Relaxed structures: Ni4TiGeO8

Biaxial strain was applied to Ni4TiGeO8 in the (111) plane. Positive strain is tensile. Indices refer to the conventional cell of the ordered crystal (F-43m). The atoms and the rest of the lattice relaxed, so that the only stress is the imposed one.

Ni4TiGeO8 (F-43m), +0.75% biaxial strain in the (111) plane, spin-polarized, relaxed in PBEsol (VASP):
{"group": "R3m", "cell": {"a": 5.867, "c": 14.151}, "sites": [["Ge", "3a", 0, 0, 0.7503], ["Ni", "3a", 0, 0, 0.3741], ["Ni", "9b", 0.0025, 0.5013, 0.8753], ["O", "3a", 0, 0, 0.1293], ["O", "3a", 0, 0, 0.6227], ["O", "9b", 0.0031, 0.5016, 0.1256], ["O", "9b", 0.1718, 0.3435, 0.9571], ["Ti", "3a", 0, 0, 0.9994]]}

Ni4TiGeO8 (F-43m), +1.5% biaxial strain in the (111) plane, spin-polarized, relaxed in PBEsol (VASP):
{"group": "R3m", "cell": {"a": 5.91, "c": 14.041}, "sites": [["Ge", "3a", 0, 0, 0.7507], ["Ni", "3a", 0, 0, 0.374], ["Ni", "9b", 0.0026, 0.5013, 0.8754], ["O", "3a", 0, 0, 0.1296], ["O", "3a", 0, 0, 0.622], ["O", "9b", 0.0021, 0.501, 0.1256], ["O", "9b", 0.1715, 0.343, 0.9572], ["Ti", "3a", 0, 0, 0.9988]]}

Ni4TiGeO8 (F-43m), +2.25% biaxial strain in the (111) plane, spin-polarized, relaxed in PBEsol (VASP):
{"group": "R3m", "cell": {"a": 5.954, "c": 13.933}, "sites": [["Ge", "3a", 0, 0, 0.249], ["Ni", "3a", 0, 0, 0.626], ["Ni", "9b", 0.168, 0.336, 0.4579], ["O", "3a", 0, 0, 0.3787], ["O", "3a", 0, 0, 0.8701], ["O", "9b", 0.0091, 0.5045, 0.376], ["O", "9b", 0.1672, 0.3344, 0.2076], ["Ti", "3a", 0, 0, 0.0018]]}

Ni4TiGeO8 (F-43m), +2.25% biaxial strain in the (111) plane, other dimensions held, spin-polarized, relaxed in PBEsol (VASP):
{"group": "R3m", "cell": {"a": 5.954, "c": 14.263}, "sites": [["Ge", "3a", 0, 0, 0.2496], ["Ni", "3a", 0, 0, 0.6262], ["Ni", "9b", 0.1682, 0.3363, 0.4579], ["O", "3a", 0, 0, 0.3773], ["O", "3a", 0, 0, 0.871], ["O", "9b", 0.0086, 0.5043, 0.376], ["O", "9b", 0.1675, 0.3351, 0.2078], ["Ti", "3a", 0, 0, 0.0008]]}
